Monoclinic RbTaOI2Br2 from first principles

This crystal was modelled from RbTaOBr4 (C2) by replacing 50% of the Br by I in an ordered pattern.

r2SCAN+D3(BJ): meta-GGA DFT (our DFT code), gave the structure
HSE06+D3(BJ): hybrid DFT (our DFT code), relaxed for itself
rVV10: plane-wave DFT (our DFT code), relaxed for itself

Computing times, on virtual CPUs of a shared AMD EPYC server
Method | k-points | One run
r2SCAN+D3(BJ) (our DFT code) | 7×7×3 | 1.8 min on 1 CPU
r2SCAN+D3(BJ) (VASP) | 7×7×3 | not given
rVV10 (our DFT code) | 7×7×3 | 75 s on 1 CPU
rSCAN (VASP) | 7×7×3 | not given
MVS (VASP) | 7×7×3 | not given
DD-RSH-CAM (our DFT code) | 4×4×2 | 96 s on 1 CPU
HSE06+D3(BJ) (our DFT code) | 4×4×2 | 88 s on 1 CPU
One run is the wall time to compute the 7-atom cell from scratch, at fixed geometry with those k-points, plus any analysis of its bands, orbitals and charges, which differs between methods. One run of DD-RSH-CAM (our DFT code) leaves out the run for its permittivity. Semilocal runs correct the energies, forces and stresses of HSE06+D3(BJ) (our DFT code) for a coarse k-mesh, and a single run's time leaves them out.

Spin-orbit coupling is left out of the properties listed below, though the crystal holds I. The formation energy's elemental references include the Br2 molecule and the I2 molecule. HSE06+D3(BJ) (our DFT code): In tests on layered crystals, this functional made a layer's own lattice about 1% too small, and put the layers about 3% too close. The HSE06+D3(BJ) k-mesh is coarse, which can put its gap about 0.05 eV off.

The crystal is monoclinic (C2). Its primitive cell in POSCAR format:
RbTaOI2Br2
1.0
0 -3.9574 0
-6.9626 1.9787 0.1573
2.3639 0 -7.9389
O Br I Rb Ta
1 2 2 1 1
Direct
0.0043 0 0.5
0.3663 0.7402 0.6577
0.6261 0.2598 0.3423
0.3415 0.6878 0.1968
0.6537 0.3122 0.8032
0.999 0 0
0.5445 0 0.5

Ta has 2 Br at 2.54, 2 I at 2.78 and 2 O at 1.82 to 2.14 Å.

Property | r2SCAN+D3(BJ) | HSE06+D3(BJ) | rVV10
Band gap (eV) | 1.32 | 1.85 | 0.84
Formation energy (eV/atom) | −1.757 | −1.709 | −1.705
Volume per atom (Å³) | 31.04 | 29.58 | 30.97
Bulk modulus (GPa) | n/a | 21 | 22
Harmonic-mean electron mass (m_e) | n/a | 1.005 | 1.030
Shear modulus (GPa) | n/a | 15 | 13

In r2SCAN+D3(BJ) the gap is indirect; the valence edge is mainly I p; the conduction edge is mainly Ta d. The hybrid DD-RSH-CAM in our DFT code disagrees on the band gap, giving 2.64 eV.

At 0 K, r2SCAN+D3(BJ) finds no imaginary vibration at the zone centre.